Relaxed structures: LaLuAl2O6

In LaLuAl2O6, every La atom was replaced by Y or Bi. Each began in the structure of LaLuAl2O6, and the atoms and the lattice relaxed within its symmetry.

LaLuAl2O6 (P4/mmm), unstable to distortion according to a learned potential, relaxed in OFR2 (VASP):
{"group": "P4/mmm", "cell": {"a": 5.259, "c": 3.704}, "sites": [["Al", "2e", 0, 0.5, 0.5], ["La", "1c", 0.5, 0.5, 0], ["Lu", "1a", 0, 0, 0], ["O", "2f", 0, 0.5, 0], ["O", "4k", 0.244, 0.244, 0.5]]}

YLuAl2O6 (P4/mmm), unstable to distortion according to a learned potential, relaxed in HSE06 (our DFT code):
{"group": "P4/mmm", "cell": {"a": 5.183, "c": 3.664}, "sites": [["Al", "2e", 0, 0.5, 0.5], ["Lu", "1a", 0, 0, 0], ["O", "2f", 0, 0.5, 0], ["O", "4k", 0.2491, 0.2491, 0.5], ["Y", "1c", 0.5, 0.5, 0]]}

YLuAl2O6 (P4/mmm), unstable to distortion according to a learned potential, relaxed in PBEsol (our DFT code):
{"group": "P4/mmm", "cell": {"a": 5.183, "c": 3.664}, "sites": [["Al", "2e", 0, 0.5, 0.5], ["Lu", "1a", 0, 0, 0], ["O", "2f", 0, 0.5, 0], ["O", "4k", 0.2489, 0.2489, 0.5], ["Y", "1c", 0.5, 0.5, 0]]}

YLuAl2O6 (P4/mmm), unstable to distortion according to a learned potential, relaxed in r2SCAN (our DFT code):
{"group": "P4/mmm", "cell": {"a": 5.188, "c": 3.668}, "sites": [["Al", "2e", 0, 0.5, 0.5], ["Lu", "1a", 0, 0, 0], ["O", "2f", 0, 0.5, 0], ["O", "4k", 0.2488, 0.2488, 0.5], ["Y", "1c", 0.5, 0.5, 0]]}

YLuAl2O6 (P4/mmm), unstable to distortion according to a learned potential, relaxed in OFR2 (VASP):
{"group": "P4/mmm", "cell": {"a": 5.183, "c": 3.665}, "sites": [["Al", "2e", 0, 0.5, 0.5], ["Lu", "1a", 0, 0, 0], ["O", "2f", 0, 0.5, 0], ["O", "4k", 0.2489, 0.2489, 0.5], ["Y", "1c", 0.5, 0.5, 0]]}

LuBiAl2O6 (P4/mmm), unstable to distortion according to a learned potential, relaxed in HSE06 (our DFT code):
{"group": "P4/mmm", "cell": {"a": 5.237, "c": 3.698}, "sites": [["Al", "2e", 0, 0.5, 0.5], ["Bi", "1c", 0.5, 0.5, 0], ["Lu", "1a", 0, 0, 0], ["O", "2f", 0, 0.5, 0], ["O", "4k", 0.2445, 0.2445, 0.5]]}

LuBiAl2O6 (P4/mmm), unstable to distortion according to a learned potential, relaxed in PBEsol (our DFT code):
{"group": "P4/mmm", "cell": {"a": 5.243, "c": 3.699}, "sites": [["Al", "2e", 0, 0.5, 0.5], ["Bi", "1c", 0.5, 0.5, 0], ["Lu", "1a", 0, 0, 0], ["O", "2f", 0, 0.5, 0], ["O", "4k", 0.2436, 0.2436, 0.5]]}

LuBiAl2O6 (P4/mmm), unstable to distortion according to a learned potential, relaxed in OFR2 (VASP):
{"group": "P4/mmm", "cell": {"a": 5.243, "c": 3.699}, "sites": [["Al", "2e", 0, 0.5, 0.5], ["Bi", "1c", 0.5, 0.5, 0], ["Lu", "1a", 0, 0, 0], ["O", "2f", 0, 0.5, 0], ["O", "4k", 0.2435, 0.2435, 0.5]]}

YLuAl2O6 (P4/mmm), held on the lattice of LaLuAl2O6, relaxed in HSE06 (our DFT code):
{"group": "P4/mmm", "cell": {"a": 5.261, "c": 3.706}, "sites": [["Al", "2e", 0, 0.5, 0.5], ["Lu", "1a", 0, 0, 0], ["O", "2f", 0, 0.5, 0], ["O", "4k", 0.2491, 0.2491, 0.5], ["Y", "1c", 0.5, 0.5, 0]]}

YLuAl2O6 (P4/mmm), held on the lattice of LaLuAl2O6, relaxed in PBEsol (our DFT code):
{"group": "P4/mmm", "cell": {"a": 5.258, "c": 3.703}, "sites": [["Al", "2e", 0, 0.5, 0.5], ["Lu", "1a", 0, 0, 0], ["O", "2f", 0, 0.5, 0], ["O", "4k", 0.249, 0.249, 0.5], ["Y", "1c", 0.5, 0.5, 0]]}

YLuAl2O6 (P4/mmm), held on the lattice of LaLuAl2O6, relaxed in r2SCAN (our DFT code):
{"group": "P4/mmm", "cell": {"a": 5.273, "c": 3.711}, "sites": [["Al", "2e", 0, 0.5, 0.5], ["Lu", "1a", 0, 0, 0], ["O", "2f", 0, 0.5, 0], ["O", "4k", 0.2488, 0.2488, 0.5], ["Y", "1c", 0.5, 0.5, 0]]}

YLuAl2O6 (P4/mmm), held on the lattice of LaLuAl2O6, relaxed in OFR2 (VASP):
{"group": "P4/mmm", "cell": {"a": 5.258, "c": 3.703}, "sites": [["Al", "2e", 0, 0.5, 0.5], ["Lu", "1a", 0, 0, 0], ["O", "2f", 0, 0.5, 0], ["O", "4k", 0.2489, 0.2489, 0.5], ["Y", "1c", 0.5, 0.5, 0]]}
